Relaxed structures: K2ZrTaO6

One point defect at a time was put into K2ZrTaO6: K vacancy; N interstitial. The perfect cell has 30 atoms. Its lattice was held, and the atoms relaxed.

A neutral K vacancy in K2ZrTaO6 (Fm-3m), 30-atom cell, relaxed in r2SCAN:
{"group": "I-4m2", "cell": {"a": 5.78, "c": 24.521}, "sites": [["K", "2c", 0, 0.5, 0.25], ["K", "4f", 0, 0.5, 0.0831], ["K", "4f", 0, 0.5, 0.5848], ["O", "4e", 0, 0, 0.0853], ["O", "4e", 0, 0, 0.2474], ["O", "4e", 0, 0, 0.419], ["O", "8g", 0.2431, 0.2431, 0.5], ["O", "16j", 0.2399, 0.2461, 0.1649], ["Ta", "2b", 0, 0, 0.5], ["Ta", "4e", 0, 0, 0.1682], ["Zr", "2a", 0, 0, 0], ["Zr", "4e", 0, 0, 0.3317]]}

A neutral K vacancy in K2ZrTaO6 (Fm-3m), 30-atom cell, relaxed in PBEsol:
{"group": "I-4m2", "cell": {"a": 5.765, "c": 24.46}, "sites": [["K", "2a", 0, 0, 0], ["K", "4e", 0, 0, 0.1668], ["K", "4e", 0, 0, 0.3348], ["O", "4f", 0, 0.5, 0.1689], ["O", "4f", 0, 0.5, 0.5024], ["O", "4f", 0, 0.5, 0.6648], ["O", "8h", 0.2435, 0.2565, 0.25], ["O", "16j", 0.2403, 0.2536, 0.9149], ["Ta", "2c", 0, 0.5, 0.25], ["Ta", "4f", 0, 0.5, 0.5819], ["Zr", "2d", 0, 0.5, 0.75], ["Zr", "4f", 0, 0.5, 0.0818]]}

A neutral N interstitial in K2ZrTaO6 (Fm-3m), 30-atom cell, relaxed in r2SCAN:
31
Lattice="4.0868 0 4.0868 4.0868 0 -4.0868 0 12.2605 -4.0868" pbc="T T T"
O 4.057 8.143 -6.292
O 4.057 12.196 -6.04
O 1.92 8.091 -4.173
O 6.194 8.091 -4.173
Ta 4.057 4.103 -4.11
O 4.057 6.035 -4.143
Zr 4.057 8.162 -4.094
O 4.057 10.205 -4.082
Zr 4.057 0.101 -4.022
Ta 4.057 12.112 -4.046
O 4.057 2.197 -3.782
K 1.726 6.315 -2.205
K 6.389 6.315 -2.205
K 2.039 1.84 -1.961
K 6.075 1.84 -1.961
O 4.057 8.249 -2.037
K 1.998 10.275 -2.041
K 6.116 10.275 -2.041
O 4.057 4.479 -1.836
N 4.057 5.737 -1.57
O 4.057 5.978 -0.342
O 4.057 1.913 -0.115
Ta 4.057 8.449 -0.072
O 2.071 0.004 0.046
O 6.044 0.004 0.046
O 4.057 10.265 -0.024
O 1.978 4.082 0.177
O 6.136 4.082 0.177
Zr 4.057 3.724 0.275
O 4.057 0.087 2.022
O 4.057 3.973 2.21

A neutral N interstitial in K2ZrTaO6 (Fm-3m), 30-atom cell, relaxed in PBEsol:
31
Lattice="4.0767 0 4.0767 4.0767 0 -4.0767 0 12.2302 -4.0767" pbc="T T T"
O 4.047 8.118 -6.27
O 4.047 12.161 -6.028
O 1.919 8.067 -4.16
O 6.175 8.067 -4.16
Ta 4.047 4.092 -4.093
O 4.047 6.023 -4.138
Zr 4.047 8.138 -4.086
O 4.047 10.176 -4.073
Zr 4.047 0.101 -4.013
Ta 4.047 12.085 -4.037
O 4.047 2.185 -3.762
K 1.723 6.307 -2.197
K 6.371 6.307 -2.197
K 2.035 1.829 -1.958
K 6.06 1.829 -1.958
O 4.047 8.229 -2.034
K 1.994 10.251 -2.036
K 6.101 10.251 -2.036
O 4.047 4.468 -1.836
N 4.047 5.733 -1.576
O 4.047 5.971 -0.341
O 4.047 1.91 -0.128
Ta 4.047 8.421 -0.072
O 2.063 0.006 0.046
O 6.032 0.006 0.046
O 4.047 10.242 -0.022
O 1.976 4.071 0.183
O 6.118 4.071 0.183
Zr 4.047 3.722 0.271
O 4.047 0.092 2.02
O 4.047 3.953 2.203
